Orthorhombic LiCoF4 from first principles

LiCoF4 was modelled from AgCoF4 (C2/m) by replacing Ag by Li.

How was it computed?
PBEsol: plane-wave DFT (VASP), gave the structure
HSE06: hybrid DFT (VASP), at the PBEsol geometry
CHGNet 0.3.0: machine-learned potential, relaxed for itself

Computing times, on virtual CPUs of a shared Intel Xeon server
Method | k-points | One run
PBEsol (VASP) | 6×6×6 | not given
r2SCAN (Quantum ESPRESSO) | 6×6×6 | 7.8 min on 16 CPUs
MGGAC (VASP) | 6×6×6 | not given
HSE06 (VASP) | 4×4×4 | not given
CHGNet 0.3.0 | n/a | under 1 s on 1 CPU
PBEsol+DMFT (w2dynamics) | 12×8×8 | not given
One run is the wall time to compute the 12-atom cell from scratch, at fixed geometry with those k-points, plus any analysis of its bands, orbitals and charges, which differs between methods. DMFT's k-points and times are for primitive cells, which can have fewer atoms, and one run covers its bands and all the iterations of its loop.

Bulk LiCoF4 was computed with one antiparallel order, which can lower its symmetry. At its relaxed geometry under PBEsol, the parallel order ends about 25 meV per magnetic atom lower, so the moment, gap and stability given are not the ground state's.

Where are the atoms?
data_LiCoF4
_symmetry_space_group_name_H-M 'Cmmm'
_symmetry_Int_Tables_number 65
_cell_length_a 6.311
_cell_length_b 6.55
_cell_length_c 3.053
_cell_angle_alpha 90
_cell_angle_beta 90
_cell_angle_gamma 90
loop_
_atom_site_label
_atom_site_fract_x
_atom_site_fract_y
_atom_site_fract_z
F1 0.2111 0 0.5
F2 0 0.3074 0
Co1 0 0.5 0.5
Li1 0 0 0

What does the calculation predict?
Property | Method and value
Band gap (eV) | PBEsol gives 0.05, HSE06 gives 3.88
Formation energy (eV/atom) | PBEsol gives −2.151
Volume per atom (Å³) | PBEsol gives 10.52, CHGNet 0.3.0 gives 11.23
Bulk modulus (GPa) | CHGNet 0.3.0 gives 32

The PBEsol gap is so narrow that the bands may be crossed or inverted. LMBJ in the program VASP has no result, as it failed a test of convergence. Dynamical mean-field theory (PBEsol+DMFT in w2dynamics; U = 8.1 eV and J = 0.88 eV on Co d; a static U of 12 eV on F p) describes the paramagnet at 600 K. Such results depend on U and J. The paramagnet is an insulator, but the Monte Carlo doesn't settle the size of its gap. It has unscreened d moments of up to 3.8 μB.

What has been measured?
A sample of this composition has been made, with a cell that fits P21/c (Lacorre et al., 1989).

What is known of its stability?
At 0 K, CHGNet 0.3.0 finds no imaginary vibration at the zone centre.